Relaxed structures: AgIBr2

In AgIBr2, a fraction x of the I atoms was replaced by Cl. Every composition used one cell of 12 atoms with 3 of these sites, and the atoms and the lattice relaxed.

AgIBr2 (C2/m), relaxed in PBEsol:
{"group": "C2/m", "cell": {"a": 7.335, "b": 4.136, "c": 7.891, "beta": 92.28}, "sites": [["Ag", "2a", 0, 0, 0], ["Br", "4i", 0.1595, 0.5, 0.8181], ["I", "2d", 0, 0.5, 0.5]]}

AgIBr2 (C2/m), relaxed in HSE06:
{"group": "C2/m", "cell": {"a": 7.791, "b": 4.308, "c": 8.188, "beta": 98.11}, "sites": [["Ag", "2a", 0, 0, 0], ["Br", "4i", 0.1366, 0.5, 0.8233], ["I", "2d", 0, 0.5, 0.5]]}

Ag3I2ClBr6 (C2/m), relaxed in PBEsol:
{"group": "C2/m", "cell": {"a": 7.334, "b": 12.235, "c": 7.778, "beta": 93.29}, "sites": [["Ag", "2a", 0, 0, 0], ["Ag", "4g", 0, 0.3416, 0], ["Br", "4i", 0.149, 0.5, 0.7943], ["Br", "8j", 0.1604, 0.1666, 0.8232], ["Cl", "2d", 0, 0.5, 0.5], ["I", "4h", 0, 0.1685, 0.5]]}

Ag3I2ClBr6 (C2/m), relaxed in HSE06:
{"group": "C2/m", "cell": {"a": 7.796, "b": 12.809, "c": 8.073, "beta": 99.48}, "sites": [["Ag", "2a", 0, 0, 0], ["Ag", "4g", 0, 0.3396, 0], ["Br", "4i", 0.1192, 0.5, 0.7986], ["Br", "8j", 0.1388, 0.1655, 0.8296], ["Cl", "2d", 0, 0.5, 0.5], ["I", "4h", 0, 0.1662, 0.5]]}

Ag3ICl2Br6 (C2/m), relaxed in PBEsol:
{"group": "C2/m", "cell": {"a": 7.293, "b": 12.138, "c": 7.615, "beta": 93.88}, "sites": [["Ag", "2b", 0, 0.5, 0], ["Ag", "4g", 0, 0.1747, 0], ["Br", "4i", 0.1626, 0, 0.829], ["Br", "8j", 0.1546, 0.3321, 0.7983], ["Cl", "4h", 0, 0.3328, 0.5], ["I", "2c", 0, 0, 0.5]]}

Ag3ICl2Br6 (C2/m), relaxed in HSE06:
{"group": "C2/m", "cell": {"a": 7.762, "b": 12.747, "c": 7.951, "beta": 101.03}, "sites": [["Ag", "2b", 0, 0.5, 0], ["Ag", "4g", 0, 0.1729, 0], ["Br", "4i", 0.1407, 0, 0.8371], ["Br", "8j", 0.1228, 0.3312, 0.8047], ["Cl", "4h", 0, 0.3306, 0.5], ["I", "2c", 0, 0, 0.5]]}

AgClBr2 (C2/m), relaxed in r2SCAN:
{"group": "C2/m", "cell": {"a": 7.349, "b": 4.089, "c": 7.435, "beta": 92.9}, "sites": [["Ag", "2a", 0, 0, 0], ["Br", "4i", 0.1626, 0.5, 0.7982], ["Cl", "2d", 0, 0.5, 0.5]]}

AgClBr2 (C2/m), relaxed in PBEsol:
{"group": "C2/m", "cell": {"a": 7.212, "b": 4.036, "c": 7.338, "beta": 92.76}, "sites": [["Ag", "2a", 0, 0, 0], ["Br", "4i", 0.1633, 0.5, 0.8012], ["Cl", "2d", 0, 0.5, 0.5]]}
